Relaxed structures: CoCu2

Films of CoCu2 with (311) faces were cut to different thicknesses. Each has the bulk's composition, and bare surfaces. The in-plane lattice was held at the bulk's, and all atoms relaxed.

CoCu2 (Fm-3m), spin-polarized, relaxed in PBEsol (Quantum ESPRESSO):
{"group": "Fm-3m", "cell": {"a": 5.412}, "sites": [["Co", "4a", 0, 0, 0], ["Cu", "8c", 0.25, 0.25, 0.25]]}

The (311) surface of CoCu2 (Fm-3m), 4.9 Å film, spin-polarized, relaxed in PBEsol (Quantum ESPRESSO):
9
Lattice="6.6277 0 0 -1.1046 3.6636 0 0 0 17.0959" pbc="T T F"
Cu 1.886 2.567 6.844
Cu 1.027 0.31 7.455
Co 4.237 3.276 7.457
Cu 3.304 0.996 7.983
Co 5.523 1.665 8.548
Cu 1.115 2.334 9.113
Co 0.182 0.055 9.638
Cu 3.392 3.021 9.641
Cu 2.532 0.763 10.252

The (311) surface of CoCu2 (Fm-3m), 6.6 Å film, spin-polarized, relaxed in PBEsol (Quantum ESPRESSO):
12
Lattice="6.6277 0 0 -1.1046 3.6636 0 0 0 18.7342" pbc="T T F"
Cu 4.419 1.332 6.938
Cu 2.074 0.625 7.325
Cu 5.266 3.586 7.71
Cu 2.952 2.889 8.152
Co 0.641 2.192 8.752
Co 5.037 1.519 9.169
Co 2.695 0.813 9.565
Co 0.464 0.14 9.982
Cu 3.675 3.106 10.583
Cu 1.362 2.409 11.024
Cu 5.658 1.706 11.409
Cu 3.313 0.999 11.796

The (311) surface of CoCu2 (Fm-3m), 8.2 Å film, spin-polarized, relaxed in PBEsol (Quantum ESPRESSO):
15
Lattice="6.6277 0 0 -1.1046 3.6636 0 0 0 20.3726" pbc="T T F"
Co -0.515 1.843 7.321
Cu 3.791 1.143 7.435
Cu 1.419 0.428 7.911
Cu 4.624 3.392 8.32
Cu 2.318 2.697 8.559
Cu 0.243 2.071 9.503
Co 4.54 1.369 9.711
Co 2.209 0.666 10.186
Co 5.402 3.627 10.661
Cu 3.071 2.924 10.869
Cu 0.996 2.298 11.814
Cu 5.318 1.603 12.053
Cu 2.999 0.904 12.462
Cu 0.627 0.189 12.938
Co 3.829 3.153 13.052
